Tetragonal NbZrAlN3 from first principles

NbZrAlN3 was modelled from HfZrCrN3 (I4mm; itself made from HfN by substitution) by replacing Hf by Nb, then replacing Cr by Al.

PBE: plane-wave DFT, gave the structure
MACE-MPA-0: machine-learned potential, relaxed for itself

Computing times, on virtual CPUs of a shared Intel Xeon (Granite Rapids) server
Method | k-points | One run
PBE | 7×7×7 | 2.2 min on 1 CPU
r2SCAN | 7×7×7 | 1.6 min on 1 CPU
HSE06 | 4×4×4 | 7.3 min on 1 CPU
MACE-MPA-0 | n/a | under 1 s on 1 CPU
One run is the wall time to compute the 12-atom cell from scratch, at fixed geometry with those k-points, plus any analysis of its bands, orbitals and charges, which differs between methods.

The density of states is a broadened average over interpolated bands, and can be 20% or more from the value at the Fermi level itself.

The crystal is tetragonal (I4mm). Its 12-atom cell in extended XYZ format, in Å:
12
Lattice="0 -4.3835 0 -4.3835 0 0 2.1918 0 -6.6422" pbc="T T T"
N 0 -2.192 -4.471
N -2.192 -2.192 -2.437
N -2.192 -2.192 -6.405
N -2.192 0 -4.471
N 0 0 -2.437
N 0 0 -6.405
Al -2.192 -2.192 -4.43
Al 0 0 -4.43
Zr 0 -2.192 -2.152
Zr -2.192 0 -2.152
Nb 0 0 -0.031
Nb -2.192 -2.192 -0.031

Method | Formation energy (eV/atom) | Volume per atom (Å³) | Density of states within 0.4 eV of E_F (states/eV per atom)
PBE | −1.188 | 10.64 | 0.28
MACE-MPA-0 | −1.177 | 10.94 | n/a

It has no band gap in PBE, and the states at the Fermi level are mainly Nb d and Zr d.

At 0 K, MACE-MPA-0 finds it unstable, with imaginary vibration at the zone centre (down to 142i cm⁻¹).